Relaxed structures: Ca3PCl3

In Ca3PCl3, one P atom in 4 was replaced by C or Ge. All runs used one cell of 28 atoms, in which the atoms and the lattice relaxed.

Ca3PCl3 (Pm-3m), relaxed in PBE (VASP):
{"group": "Pm-3m", "cell": {"a": 5.713}, "sites": [["Ca", "3d", 0, 0, 0.5], ["Cl", "3c", 0, 0.5, 0.5], ["P", "1a", 0, 0, 0]]}

C substituting for P in Ca3PCl3 (Pm-3m), 1 in 4, spin-polarized, relaxed in PBE (VASP):
{"group": "Im-3m", "cell": {"a": 11.309}, "sites": [["C", "2a", 0, 0, 0], ["Ca", "12d", 0, 0.25, 0.5], ["Ca", "12e", 0, 0, 0.2375], ["Cl", "24h", 0, 0.2484, 0.2484], ["P", "6b", 0, 0, 0.5]]}

Ge substituting for P in Ca3PCl3 (Pm-3m), 1 in 4, spin-polarized, relaxed in PBE (VASP):
{"group": "Im-3m", "cell": {"a": 11.485}, "sites": [["Ca", "12d", 0, 0.25, 0.5], ["Ca", "12e", 0, 0, 0.2545], ["Cl", "24h", 0, 0.2513, 0.2513], ["Ge", "2a", 0, 0, 0], ["P", "6b", 0, 0, 0.5]]}
